Trigonal FeNiSi4 from first principles

This crystal was built from CoNiSi4 (R-3m; itself made from CoSi2 by substitution) by replacing Co by Fe.

PBEsol: plane-wave DFT, gave the structure
MACE-MPA-0: machine-learned potential, relaxed for itself
r2SCAN+rVV10: meta-GGA DFT, relaxed for itself

Computing times, on virtual CPUs of a shared Intel Xeon (Granite Rapids) server
Method | k-points | One run
PBEsol | 11×11×11 | 62 s on 1 CPU
r2SCAN+rVV10 | 11×11×11 | 2.9 min on 1 CPU
MACE-MPA-0 | n/a | under 1 s on 1 CPU
One run is the wall time to compute the 6-atom cell from scratch, at fixed geometry with those k-points, plus any analysis of its bands, orbitals and charges, which differs between methods.

The density of states is a broadened average over interpolated bands, and can be 20% or more from the value at the Fermi level itself. The properties listed below are for a state with no moment on Fe or Ni.

The crystal is trigonal (R-3m). Its primitive cell in extended XYZ format, in Å:
6
Lattice="1.8857 3.2661 0 -1.8857 3.2661 0 0 -2.1774 6.1962" pbc="T T T"
Si 0 0 2.358
Si 0 2.177 0.817
Si 0 2.177 5.38
Si 0 4.355 3.838
Fe 0 2.177 3.098
Ni 0 0 0

At 0 K, MACE-MPA-0 finds no imaginary vibration in a supercell of 48 atoms.

Method | Formation energy (eV/atom) | Volume per atom (Å³) | Bulk modulus (GPa) | Density of states at E_F (states/eV per atom)
PBEsol | −0.480 | 12.72 | n/a | 0.41
MACE-MPA-0 | −0.353 | 13.32 | 147 | n/a
r2SCAN+rVV10 | −0.301 | 12.68 | n/a | 0.39

It has no band gap in PBEsol.